Relaxed structures: La2Pd3Au4

Biaxial strain was applied to La2Pd3Au4 in the (100) plane. Positive strain is tensile. Indices refer to the conventional cell of the ordered crystal (Fmmm). The atoms and the rest of the lattice relaxed, so that the only stress is the imposed one.

La2Pd3Au4 (Fmmm), unstable to distortion according to a learned potential, relaxed in r2SCAN (VASP):
{"group": "Fmmm", "cell": {"a": 5.487, "b": 9.402, "c": 13.984}, "sites": [["Au", "16m", 0, 0.1608, 0.1703], ["La", "8i", 0, 0, 0.3691], ["Pd", "4a", 0, 0, 0], ["Pd", "8e", 0.25, 0.25, 0]]}

La2Pd3Au4 (Fmmm), unstable to distortion according to a learned potential, relaxed in PBEsol (VASP):
{"group": "Fmmm", "cell": {"a": 5.409, "b": 9.313, "c": 13.788}, "sites": [["Au", "16m", 0, 0.1608, 0.1708], ["La", "8i", 0, 0, 0.3703], ["Pd", "4a", 0, 0, 0], ["Pd", "8e", 0.25, 0.25, 0]]}

La2Pd3Au4 (Fmmm), -1% biaxial strain in the (100) plane, relaxed in r2SCAN (VASP):
{"group": "Fmmm", "cell": {"a": 5.534, "b": 9.309, "c": 13.842}, "sites": [["Au", "16m", 0, 0.16, 0.1705], ["La", "8i", 0, 0, 0.3694], ["Pd", "4a", 0, 0, 0], ["Pd", "8e", 0.25, 0.25, 0]]}

La2Pd3Au4 (Fmmm), -1% biaxial strain in the (100) plane, relaxed in PBEsol (VASP):
{"group": "Fmmm", "cell": {"a": 5.454, "b": 9.22, "c": 13.65}, "sites": [["Au", "16m", 0, 0.16, 0.171], ["La", "8i", 0, 0, 0.3706], ["Pd", "4a", 0, 0, 0], ["Pd", "8e", 0.25, 0.25, 0]]}

La2Pd3Au4 (Fmmm), -2% biaxial strain in the (100) plane, relaxed in r2SCAN (VASP):
{"group": "Fmmm", "cell": {"a": 5.584, "b": 9.215, "c": 13.702}, "sites": [["Au", "16m", 0, 0.1594, 0.1707], ["La", "8i", 0, 0, 0.3697], ["Pd", "4a", 0, 0, 0], ["Pd", "8e", 0.25, 0.25, 0]]}

La2Pd3Au4 (Fmmm), -2% biaxial strain in the (100) plane, relaxed in PBEsol (VASP):
{"group": "Fmmm", "cell": {"a": 5.501, "b": 9.127, "c": 13.512}, "sites": [["Au", "16m", 0, 0.1593, 0.1712], ["La", "8i", 0, 0, 0.3709], ["Pd", "4a", 0, 0, 0], ["Pd", "8e", 0.25, 0.25, 0]]}

La2Pd3Au4 (Fmmm), -3% biaxial strain in the (100) plane, relaxed in r2SCAN (VASP):
{"group": "Fmmm", "cell": {"a": 5.638, "b": 9.121, "c": 13.562}, "sites": [["Au", "16m", 0, 0.1589, 0.1709], ["La", "8i", 0, 0, 0.37], ["Pd", "4a", 0, 0, 0], ["Pd", "8e", 0.25, 0.25, 0]]}

La2Pd3Au4 (Fmmm), -3% biaxial strain in the (100) plane, relaxed in PBEsol (VASP):
{"group": "Fmmm", "cell": {"a": 5.551, "b": 9.034, "c": 13.374}, "sites": [["Au", "16m", 0, 0.1588, 0.1713], ["La", "8i", 0, 0, 0.3713], ["Pd", "4a", 0, 0, 0], ["Pd", "8e", 0.25, 0.25, 0]]}

La2Pd3Au4 (Fmmm), -3% biaxial strain in the (100) plane, other dimensions held, relaxed in r2SCAN (VASP):
{"group": "Fmmm", "cell": {"a": 5.487, "b": 9.121, "c": 13.562}, "sites": [["Au", "16m", 0, 0.1589, 0.1716], ["La", "8i", 0, 0, 0.3709], ["Pd", "4a", 0, 0, 0], ["Pd", "8e", 0.25, 0.25, 0]]}

La2Pd3Au4 (Fmmm), -3% biaxial strain in the (100) plane, other dimensions held, relaxed in PBEsol (VASP):
{"group": "Fmmm", "cell": {"a": 5.409, "b": 9.034, "c": 13.374}, "sites": [["Au", "16m", 0, 0.1587, 0.1721], ["La", "8i", 0, 0, 0.3721], ["Pd", "4a", 0, 0, 0], ["Pd", "8e", 0.25, 0.25, 0]]}
